Relaxed structures: Ta2V3Cr

In Ta2V3Cr, every Cr atom was replaced by Fe or Re. Each began in the structure of Ta2V3Cr, and the atoms and the lattice relaxed within its symmetry.

Ta2V3Cr (R-3m), relaxed in MS-PBEl (VASP):
{"group": "R-3m", "cell": {"a": 5.033, "c": 11.957}, "sites": [["Cr", "3a", 0, 0, 0], ["Ta", "6c", 0, 0, 0.3749], ["V", "9d", 0, 0.5, 0.5]]}

Ta2V3Fe (R-3m), relaxed in MS-PBEl (VASP):
{"group": "R-3m", "cell": {"a": 5.003, "c": 11.883}, "sites": [["Fe", "3a", 0, 0, 0], ["Ta", "6c", 0, 0, 0.3739], ["V", "9d", 0, 0.5, 0.5]]}

Ta2V3Fe (R-3m), relaxed in HSE12s (our DFT code):
{"group": "R-3m", "cell": {"a": 5.031, "c": 11.617}, "sites": [["Fe", "3a", 0, 0, 0], ["Ta", "6c", 0, 0, 0.3752], ["V", "9d", 0, 0.5, 0.5]]}

Ta2V3Re (R-3m), relaxed in PBEsol (our DFT code):
{"group": "R-3m", "cell": {"a": 5.023, "c": 12.334}, "sites": [["Re", "3a", 0, 0, 0], ["Ta", "6c", 0, 0, 0.3747], ["V", "9d", 0, 0.5, 0.5]]}

Ta2V3Re (R-3m), relaxed in MS-PBEl (VASP):
{"group": "R-3m", "cell": {"a": 5.049, "c": 12.378}, "sites": [["Re", "3a", 0, 0, 0], ["Ta", "6c", 0, 0, 0.3748], ["V", "9d", 0, 0.5, 0.5]]}

Ta2V3Re (R-3m), relaxed in HSE06 (our DFT code):
{"group": "R-3m", "cell": {"a": 5.047, "c": 12.337}, "sites": [["Re", "3a", 0, 0, 0], ["Ta", "6c", 0, 0, 0.3751], ["V", "9d", 0, 0.5, 0.5]]}

Ta2V3Re (R-3m), relaxed in HSE12s (our DFT code):
{"group": "R-3m", "cell": {"a": 5.038, "c": 12.326}, "sites": [["Re", "3a", 0, 0, 0], ["Ta", "6c", 0, 0, 0.3751], ["V", "9d", 0, 0.5, 0.5]]}
